Relaxed structures: V2Rh3Pt

Shear strain was applied to V2Rh3Pt between [010] and [001]. The strain is the decrease of the right angle between them, in hundredths of a radian. Indices refer to the conventional cell of the ordered crystal (Cmmm). On the tetragonal axes of the simpler crystal in which V and Pt aren't told apart, [001] is of the type <001> and [010] is of the type <110>. Only the atoms relaxed in the strained cells.

V2Rh3Pt (Cmmm), relaxed in PBEsol (VASP):
{"group": "Cmmm", "cell": {"a": 3.801, "b": 11.451, "c": 3.715}, "sites": [["Pt", "2a", 0, 0, 0], ["Rh", "2c", 0, 0.5, 0.5], ["Rh", "4j", 0, 0.1691, 0.5], ["V", "4i", 0, 0.3355, 0]]}

V2Rh3Pt (Cmmm), +1.5% shear strain between [010] and [001], relaxed in r2SCAN (VASP):
{"group": "C2/m", "cell": {"a": 11.529, "b": 3.826, "c": 3.736, "beta": 90.86}, "sites": [["Pt", "2a", 0, 0, 0], ["Rh", "2d", 0, 0.5, 0.5], ["Rh", "4i", 0.1692, 0, 0.5049], ["V", "4i", 0.1645, 0.5, 0.002]]}

V2Rh3Pt (Cmmm), +1.5% shear strain between [010] and [001], relaxed in PBEsol (VASP):
{"group": "C2/m", "cell": {"a": 11.451, "b": 3.802, "c": 3.715, "beta": 90.86}, "sites": [["Pt", "2a", 0, 0, 0], ["Rh", "2d", 0, 0.5, 0.5], ["Rh", "4i", 0.1691, 0, 0.5044], ["V", "4i", 0.1644, 0.5, 0.0017]]}

V2Rh3Pt (Cmmm), +3% shear strain between [010] and [001], relaxed in r2SCAN (VASP):
{"group": "C2/m", "cell": {"a": 11.53, "b": 3.826, "c": 3.736, "beta": 91.72}, "sites": [["Pt", "2a", 0, 0, 0], ["Rh", "2d", 0, 0.5, 0.5], ["Rh", "4i", 0.1692, 0, 0.51], ["V", "4i", 0.1643, 0.5, 0.004]]}

V2Rh3Pt (Cmmm), +3% shear strain between [010] and [001], relaxed in PBEsol (VASP):
{"group": "C2/m", "cell": {"a": 11.452, "b": 3.802, "c": 3.715, "beta": 91.72}, "sites": [["Pt", "2a", 0, 0, 0], ["Rh", "2d", 0, 0.5, 0.5], ["Rh", "4i", 0.1691, 0, 0.5087], ["V", "4i", 0.1643, 0.5, 0.0034]]}

V2Rh3Pt (Cmmm), +4.5% shear strain between [010] and [001], relaxed in r2SCAN (VASP):
{"group": "C2/m", "cell": {"a": 11.532, "b": 3.826, "c": 3.736, "beta": 92.58}, "sites": [["Pt", "2a", 0, 0, 0], ["Rh", "2d", 0, 0.5, 0.5], ["Rh", "4i", 0.1692, 0, 0.5146], ["V", "4i", 0.164, 0.5, 0.0058]]}

V2Rh3Pt (Cmmm), +4.5% shear strain between [010] and [001], relaxed in PBEsol (VASP):
{"group": "C2/m", "cell": {"a": 11.454, "b": 3.802, "c": 3.716, "beta": 92.58}, "sites": [["Pt", "2a", 0, 0, 0], ["Rh", "2d", 0, 0.5, 0.5], ["Rh", "4i", 0.169, 0, 0.5132], ["V", "4i", 0.164, 0.5, 0.0053]]}
